Relaxed structures: LuYAl2O6

Hydrostatic pressure was applied to LuYAl2O6. The atoms and the lattice relaxed at each pressure.

LuYAl2O6 (Fm-3m), at 8 GPa, relaxed in PBEsol (ABINIT):
{"group": "Fm-3m", "cell": {"a": 7.239}, "sites": [["Al", "8c", 0.25, 0.25, 0.25], ["Lu", "4b", 0, 0, 0.5], ["O", "24d", 0, 0.25, 0.25], ["Y", "4a", 0, 0, 0]]}
